Relaxed structures: TaB2

In TaB2, a fraction x of the Ta atoms was replaced by Nb. Every composition used one cell of 6 atoms with 2 of these sites, and the atoms and the lattice relaxed.

NbB2 (Cmmm), relaxed in PBE (VASP):
{"group": "Cmmm", "cell": {"a": 3.109, "b": 5.382, "c": 3.324}, "sites": [["B", "4j", 0, 0.3334, 0.5], ["Nb", "2a", 0, 0, 0]]}
